Relaxed structures: Pt4Bi7Sb

Biaxial strain was applied to Pt4Bi7Sb in the (0001) plane. Positive strain is tensile. Indices refer to the conventional cell of the ordered crystal (R3). On the cubic axes of the simpler crystal in which Sb and Bi aren't told apart, (0001) is of the type {111}. The atoms and the rest of the lattice relaxed, so that the only stress is the imposed one.

Pt4Bi7Sb (R3), -1.6% biaxial strain in the (0001) plane, relaxed in PBEsol (VASP):
{"group": "R3", "cell": {"a": 9.243, "c": 11.977}, "sites": [["Bi", "3a", 0, 0, 0.8748], ["Bi", "9b", 0.0103, 0.2542, 0.6264], ["Bi", "9b", 0.0913, 0.6773, 0.0409], ["Pt", "3a", 0, 0, 0.501], ["Pt", "9b", 0.1706, 0.3413, 0.8326], ["Sb", "3a", 0, 0, 0.1244]]}

Pt4Bi7Sb (R3), -0.8% biaxial strain in the (0001) plane, relaxed in PBEsol (VASP):
{"group": "R3", "cell": {"a": 9.318, "c": 11.87}, "sites": [["Bi", "3a", 0, 0, 0.8738], ["Bi", "9b", 0.0093, 0.2543, 0.6257], ["Bi", "9b", 0.0903, 0.6762, 0.0417], ["Pt", "3a", 0, 0, 0.5012], ["Pt", "9b", 0.1708, 0.8292, 0.8325], ["Sb", "3a", 0, 0, 0.1253]]}

Pt4Bi7Sb (R3), +0.8% biaxial strain in the (0001) plane, relaxed in PBEsol (VASP):
{"group": "R3", "cell": {"a": 9.468, "c": 11.64}, "sites": [["Bi", "3a", 0, 0, 0.8714], ["Bi", "9b", 0.0071, 0.2547, 0.624], ["Bi", "9b", 0.0882, 0.6738, 0.0436], ["Pt", "3a", 0, 0, 0.5017], ["Pt", "9b", 0.171, 0.8287, 0.8323], ["Sb", "3a", 0, 0, 0.1271]]}

Pt4Bi7Sb (R3), +1.6% biaxial strain in the (0001) plane, relaxed in PBEsol (VASP):
{"group": "R3", "cell": {"a": 9.543, "c": 11.527}, "sites": [["Bi", "3a", 0, 0, 0.13], ["Bi", "9b", 0.0059, 0.7538, 0.622], ["Bi", "9b", 0.0844, 0.4116, 0.0436], ["Pt", "3a", 0, 0, 0.4979], ["Pt", "9b", 0.0095, 0.505, 0.5011], ["Sb", "3a", 0, 0, 0.8721]]}

Pt4Bi7Sb (R3), +1.6% biaxial strain in the (0001) plane, other dimensions held, relaxed in PBEsol (VASP):
{"group": "R3", "cell": {"a": 9.543, "c": 11.756}, "sites": [["Bi", "3a", 0, 0, 0.8717], ["Bi", "9b", 0.007, 0.2546, 0.6241], ["Bi", "9b", 0.0883, 0.6739, 0.0435], ["Pt", "3a", 0, 0, 0.5016], ["Pt", "9b", 0.1712, 0.8285, 0.8323], ["Sb", "3a", 0, 0, 0.127]]}
